Tetragonal Sc3Al2N5 from first principles

Sc3Al2N5 was built from In3Ga2N5 (I-4m2; itself made from InN by substitution) by replacing In by Sc, then replacing Ga by Al.

Method
Structure relaxed by HSE06 in the program VASP. Also run on that structure: MGGAC (VASP). Relaxed separately: r2SCAN (VASP) and the machine-learned potential PET-MAD-S 1.6.

Computing times, on virtual CPUs of a shared Intel Xeon server
Method | k-points | One run
HSE06 (VASP) | 4×4×4 | 8.1 min on 16 CPUs
r2SCAN (VASP) | 7×7×7 | 3.4 min on 1 CPU
MGGAC (VASP) | 7×7×7 | 3.1 min on 1 CPU
r2SCAN+rVV10 (VASP) | 7×7×7 | 3.5 min on 2 CPUs
B3PW91 (VASP) | 4×4×4 | 4.2 min on 16 CPUs
PET-MAD-S 1.6 | n/a | under 1 s on 1 CPU
One run is the wall time to compute the 10-atom cell from scratch, at fixed geometry with those k-points, plus any analysis of its bands, orbitals and charges, which differs between methods. Semilocal runs correct the energies, forces and stresses of HSE06 (VASP) for a coarse k-mesh, and a single run's time leaves them out.

MGGAC is a meta-GGA whose exchange comes from a model hole and depends on the kinetic energy density alone. The HSE06 k-mesh is coarse, which can put its gap about 0.1 eV off.

Properties
Band gap (eV): HSE06 gives 3.22, r2SCAN gives 2.40, MGGAC gives 2.60
Formation energy (eV/atom): HSE06 gives −1.612, r2SCAN gives −1.716, PET-MAD-S 1.6 gives −1.721
Volume per atom (Å³): HSE06 gives 12.72, r2SCAN gives 12.78, PET-MAD-S 1.6 gives 12.71
Bulk modulus (GPa): PET-MAD-S 1.6 gives 162
Harmonic-mean electron mass (m_e): r2SCAN gives 0.901, MGGAC gives 0.903
Harmonic-mean hole mass (m_e): r2SCAN gives 1.84, MGGAC gives 1.94

In HSE06 the gap is indirect; the conduction edge is mainly Sc d.

Stability
At 0 K, PET-MAD-S 1.6 finds no imaginary vibration in a supercell of 40 atoms.

Structure
data_Sc3Al2N5
_symmetry_space_group_name_H-M 'I-4m2'
_symmetry_Int_Tables_number 119
_cell_length_a 3.298
_cell_length_b 3.298
_cell_length_c 23.399
_cell_angle_alpha 90
_cell_angle_beta 90
_cell_angle_gamma 90
loop_
_atom_site_label
_atom_site_fract_x
_atom_site_fract_y
_atom_site_fract_z
N1 0 0.5 0.164
N2 0.5 0 0.25
N3 0.5 0 0.0549
Al1 0 0 0.2074
Sc1 0 0 0
Sc2 0 0 0.3905

Sc has 4 N at 2.08 to 2.09 Å; Al has 4 N at 1.93 to 1.94 Å.